Crystal record: Ba2Mg2AsSbF2 (P4mm)

This crystal was modelled from Ba2Zn2AsSbF2 (P4mm) by replacing Zn by Mg.

Method
We optimised the atoms and lattice with plane-wave PBEsol in VASP, keeping the symmetry. We then ran the hybrid HSE06 (VASP) and MGGAC (VASP) on the result. For comparison we relaxed it with the machine-learned potential PET-MAD-S 1.6.

Computing times, on virtual CPUs of a shared AMD EPYC server
Method | k-points | One run
PBEsol (VASP) | 9×9×4 | not given
MGGAC (VASP) | 9×9×4 | not given
r2SCAN (GPAW) | 9×9×4 | 3.6 min on 8 CPUs
HSE06 (VASP) | 5×5×2 | not given
PET-MAD-S 1.6 | n/a | under 1 s on 1 CPU
One run is the wall time to compute the 8-atom cell from scratch, at fixed geometry with those k-points, plus any analysis of its bands, orbitals and charges, which differs between methods.

Spin-orbit coupling is left out of the properties listed below, though the crystal holds Sb. MGGAC is a meta-GGA whose exchange comes from a model hole and depends on the kinetic energy density alone.

Structure
{"space_group": "P4mm (No. 99)", "abc_angstrom": [4.459, 4.459, 9.604], "angles": [90, 90, 90], "sites": [["F", "2c", 0, 0.5, 0.1618], ["Mg", "2c", 0, 0.5, 0.6778], ["As", "1b", 0.5, 0.5, 0.8383], ["Sb", "1a", 0, 0, 0.493], ["Ba", "1a", 0, 0, 0.0168], ["Ba", "1b", 0.5, 0.5, 0.3095]]}

Ba has 4 F at 2.63 to 2.64 Å.

Properties
Property | Method and value
Band gap (eV) | PBEsol gives 1.09, HSE06 gives 1.75, MGGAC gives 1.93
Formation energy (eV/atom) | PBEsol gives −2.035, PET-MAD-S 1.6 gives −2.287
Volume per atom (Å³) | PBEsol gives 23.87, PET-MAD-S 1.6 gives 24.54
Bulk modulus (GPa) | PBEsol gives 45, PET-MAD-S 1.6 gives 45
Harmonic-mean electron mass (m_e) | MGGAC gives 0.405
Shear modulus (GPa) | PBEsol gives 27, PET-MAD-S 1.6 gives 28
Debye temperature from elasticity (K) | PBEsol gives 270, PET-MAD-S 1.6 gives 275

In PBEsol the gap is direct; the valence edge is mainly Sb p and As p.

Stability
At 0 K, PBEsol finds no imaginary vibration at the zone centre.